Crystal record: WCoAl3 (I4mm)

This crystal was modelled from WRuAl3 (I4mm; itself made from Ru2Al3 by substitution) by replacing Ru by Ni, then replacing Ni by Co.

We optimised the atoms and lattice with plane-wave PBE in Quantum ESPRESSO, keeping the symmetry. We then ran r2SCAN (VASP) on the result. For comparison we relaxed it with the machine-learned potential PET-OMat-S.

Computing times, on virtual CPUs of a shared server
Method | k-points | One run
PBE (Quantum ESPRESSO) | 11×11×11 | 1.8 min on 8 CPUs
r2SCAN (VASP) | 11×11×11 | not given
PET-OMat-S | n/a | under 1 s on 1 CPU
One run is the wall time to compute the 5-atom cell from scratch, at fixed geometry with those k-points, plus any analysis of its bands, orbitals and charges, which differs between methods.

A machine-learned potential finds that this structure, once disturbed, distorts and gains at least 42 meV per atom. The density of states is a broadened average over interpolated bands, and can be 20% or more from the value at the Fermi level itself. The spins were started parallel, and another order may lie lower.

The crystal is tetragonal (I4mm). Its primitive cell in fractional coordinates:
a, b, c = 3.027, 3.027, 7.878 Å; α, β, γ = 101.08°, 78.92°, 90°
Al 0.0122 0.9878 0.9757
Al 0.7947 0.2053 0.4106
Al 0.1865 0.8135 0.6271
Co 0.6063 0.3937 0.7875
W 0.4004 0.5996 0.1991

At 0 K, PET-OMat-S finds it unstable against strain.

Property | Method and value
Formation energy (eV/atom) | PBE gives −0.118, PET-OMat-S gives −0.149
Spin moment per atom (μB) | PBE gives 0.04, r2SCAN gives 0.13
Volume per atom (Å³) | PBE gives 13.90, PET-OMat-S gives 13.94
Density of states at E_F (states/eV per atom) | PBE gives 0.81, r2SCAN gives 0.75

It has no band gap in PBE, and the states at the Fermi level are mainly W d and Co d.